Relaxed structures: Ag3TiF7

In Ag3TiF7, every Ti atom was replaced by Cr, Ru, W or Re. Each began in the structure of Ag3TiF7, and the atoms and the lattice relaxed within its symmetry.

Ag3CrF7 (Cm), held on the lattice of Ag3TiF7, spin-polarized, relaxed in PBEsol:
{"group": "Cm", "cell": {"a": 8.708, "b": 7.143, "c": 6.01, "beta": 122.44}, "sites": [["Ag", "2a", 0.4377, 0.5, 0.0114], ["Ag", "4b", 0.4956, 0.2767, 0.4489], ["Cr", "2a", 0.4959, 0, 0.9851], ["F", "2a", 0.0023, 0, 0.6968], ["F", "2a", 0.1038, 0.5, 0.7897], ["F", "2a", 0.4065, 0, 0.2076], ["F", "4b", 0.1519, 0.313, 0.2016], ["F", "4b", 0.3378, 0.1838, 0.7796]]}
